Relaxed structures: NbWSi4

A uniaxial stress strained NbWSi4 along [010]. Positive strain is tensile. Indices refer to the conventional cell of the ordered crystal (C2/m). On the tetragonal axes of the simpler crystal in which Nb and W aren't told apart, [010] is of the type <100>. The atoms and the rest of the lattice relaxed, so that the only stress is the imposed one.

NbWSi4 (C2/m), -1.5% uniaxial strain along [010], relaxed in PBE (VASP):
{"group": "C2/m", "cell": {"a": 8.692, "b": 3.206, "c": 6.561, "beta": 112.07}, "sites": [["Nb", "2a", 0, 0, 0], ["Si", "4i", 0.1664, 0.5, 0.8288], ["Si", "4i", 0.1666, 0.5, 0.3365], ["W", "2c", 0, 0, 0.5]]}

NbWSi4 (C2/m), -0.75% uniaxial strain along [010], relaxed in PBE (VASP):
{"group": "C2/m", "cell": {"a": 8.681, "b": 3.23, "c": 6.539, "beta": 112.02}, "sites": [["Nb", "2a", 0, 0, 0], ["Si", "4i", 0.1663, 0.5, 0.8289], ["Si", "4i", 0.1666, 0.5, 0.3364], ["W", "2c", 0, 0, 0.5]]}

NbWSi4 (C2/m), +0.75% uniaxial strain along [010], relaxed in PBE (VASP):
{"group": "C2/m", "cell": {"a": 8.659, "b": 3.279, "c": 6.497, "beta": 111.94}, "sites": [["Nb", "2a", 0, 0, 0], ["Si", "4i", 0.1661, 0.5, 0.829], ["Si", "4i", 0.1663, 0.5, 0.336], ["W", "2c", 0, 0, 0.5]]}

NbWSi4 (C2/m), +1.5% uniaxial strain along [010], relaxed in PBE (VASP):
{"group": "C2/m", "cell": {"a": 8.649, "b": 3.303, "c": 6.479, "beta": 111.9}, "sites": [["Nb", "2a", 0, 0, 0], ["Si", "4i", 0.166, 0.5, 0.829], ["Si", "4i", 0.1662, 0.5, 0.3358], ["W", "2c", 0, 0, 0.5]]}

NbWSi4 (C2/m), +1.5% uniaxial strain along [010], other dimensions held, relaxed in PBE (VASP):
{"group": "C2/m", "cell": {"a": 8.67, "b": 3.303, "c": 6.517, "beta": 111.98}, "sites": [["Nb", "2a", 0, 0, 0], ["Si", "4i", 0.1658, 0.5, 0.8287], ["Si", "4i", 0.1661, 0.5, 0.3359], ["W", "2c", 0, 0, 0.5]]}
